Computed properties of Sb2Te3 (Fmm2)

This crystal was derived from Bi2Te3 (C2) by replacing Bi by Sb.

How was it computed?
The geometry is from r2SCAN+D3(BJ) (VASP, 450 eV cutoff) under symmetry constraints. Single-point runs followed with the hybrid HSE06+D3(BJ) (VASP) and TASK (VASP). Values from rev-vdW-DF2 (VASP) follow a separate relaxation.

Computing times, on virtual CPUs of a shared Intel Xeon server
Method | k-points | One run
r2SCAN+D3(BJ) (VASP) | 11×11×11 | 3.8 min on 4 CPUs
rev-vdW-DF2 (VASP) | 11×11×11 | 2.5 min on 2 CPUs
TASK (VASP) | 11×11×11 | 12 min on 1 CPU
HSE06+D3(BJ) (VASP) | 6×6×6 | 13 min on 16 CPUs
r2SCANh (VASP) | 4×4×4 | 4.5 min on 6 CPUs
One run is the wall time to compute the 5-atom cell from scratch, at fixed geometry with those k-points, plus any analysis of its bands, orbitals and charges, which differs between methods. Semilocal runs correct the energies, forces and stresses of r2SCANh (VASP) for a coarse k-mesh, and a single run's time leaves them out.

Spin-orbit coupling is left out of the properties listed below, though the crystal holds Sb and Te. TASK is a meta-GGA for band gaps, whose exchange depends strongly on the kinetic energy density, with LDA correlation.

What does the calculation predict?
Property | Method and value
Band gap (eV) | r2SCAN+D3(BJ) gives 0.24, HSE06+D3(BJ) gives 0.35, rev-vdW-DF2 gives 0.00, TASK gives 0.54
Formation energy (eV/atom) | r2SCAN+D3(BJ) gives −0.106, rev-vdW-DF2 gives −0.100
Volume per atom (Å³) | r2SCAN+D3(BJ) gives 33.51, rev-vdW-DF2 gives 33.58
Harmonic-mean hole mass (m_e) | TASK gives 0.18

The r2SCAN+D3(BJ) gap is so narrow that the bands may be crossed or inverted.

What has been measured?
A sample of this composition has been made, with a cell that fits R-3m (Das et al., 2016).

Where are the atoms?
Orthorhombic, Fmm2 (No. 42), with a = 4.269 Å, b = 21.459 Å, c = 7.315 Å
Te 4a (0, 0, 0.334), 8c (0, 0.3251, 0.165)
Sb 8c (0, 0.0951, 0.001)

Sb has 6 Te at 2.99 to 3.19 Å.